Relaxed structures: MgZn2O3

Biaxial strain was applied to MgZn2O3 in the (001) plane. Positive strain is tensile. Indices refer to the conventional cell of the ordered crystal (Cm). On the hexagonal axes of the simpler crystal in which Mg and Zn aren't told apart, (001) is of the type {0001}. The atoms and the rest of the lattice relaxed, so that the only stress is the imposed one.

MgZn2O3 (Cm), -2% biaxial strain in the (001) plane, relaxed in PBE (VASP):
{"group": "Cm", "cell": {"a": 16.74, "b": 3.232, "c": 5.348, "beta": 90.0}, "sites": [["Mg", "2a", 0.1106, 0, 0.9989], ["Mg", "2a", 0.2777, 0.5, 0.9984], ["O", "2a", 0.057, 0.5, 0.1214], ["O", "2a", 0.1112, 0, 0.6272], ["O", "2a", 0.2221, 0, 0.1166], ["O", "2a", 0.2773, 0.5, 0.6262], ["O", "2a", 0.3882, 0.5, 0.1229], ["O", "2a", 0.4445, 0, 0.6249], ["Zn", "2a", 0.0559, 0.5, 0.4947], ["Zn", "2a", 0.2222, 0, 0.4904], ["Zn", "2a", 0.3887, 0.5, 0.4965], ["Zn", "2a", 0.4452, 0, 0.9999]]}

MgZn2O3 (Cm), -1% biaxial strain in the (001) plane, relaxed in PBE (VASP):
12
Lattice="-3.2651 0.0001 -0.0001 0.0001 0.0001 5.3 1.6323 8.4556 0.0005" pbc="T T T"
O 0 1.879 1.99
O -1.633 4.689 1.994
O 0 7.516 2
Zn -1.633 0.943 2.666
Zn -0.001 3.757 2.688
Zn -1.633 6.574 2.656
O -1.632 0.964 4.669
O 0 3.756 4.692
O -1.632 6.564 4.661
Mg 0 1.87 5.296
Mg -1.632 4.694 5.298
Zn 0 7.529 5.287

MgZn2O3 (Cm), +1% biaxial strain in the (001) plane, relaxed in PBE (VASP):
12
Lattice="-3.3311 0.0001 0 0 -0.0002 5.1975 1.6653 8.6264 0" pbc="T T T"
O -0.001 1.916 1.978
O -1.665 4.787 1.981
O 0 7.668 1.987
Zn -1.666 0.961 2.589
Zn 0 3.834 2.607
Zn -1.665 6.71 2.58
O -1.666 0.98 4.603
O 0 3.83 4.622
O -1.665 6.697 4.596
Mg -0.001 1.908 5.17
Mg -1.665 4.786 5.172
Zn 0 7.679 5.16

MgZn2O3 (Cm), +2% biaxial strain in the (001) plane, relaxed in PBE (VASP):
12
Lattice="-3.3641 0.0001 0 0.0001 -0.0001 5.142 1.6818 8.7118 0.0001" pbc="T T T"
O 0 1.935 1.971
O -1.682 4.835 1.973
O 0 7.744 1.98
Zn -1.682 0.969 2.549
Zn -1.682 6.778 2.54
Zn 0 3.872 2.564
O -1.682 0.989 4.567
O 0 3.868 4.583
O -1.682 6.765 4.561
Mg 0 1.928 5.102
Mg -1.682 4.833 5.103
Zn -0.001 7.756 5.093

MgZn2O3 (Cm), +2% biaxial strain in the (001) plane, other dimensions held, relaxed in PBE (VASP):
12
Lattice="-3.3641 0.0001 0 -0.0001 -0.0001 5.2494 1.6818 8.7118 0" pbc="T T T"
O 0 1.935 1.998
O -1.682 4.835 2.001
O 0 7.744 2.005
Zn -1.682 0.969 2.617
Zn 0 3.872 2.635
Zn -1.682 6.777 2.607
O -1.683 0.988 4.647
O -1.683 6.765 4.64
O 0 3.868 4.665
Mg 0 1.926 5.223
Mg -1.682 4.834 5.225
Zn -0.001 7.756 5.213
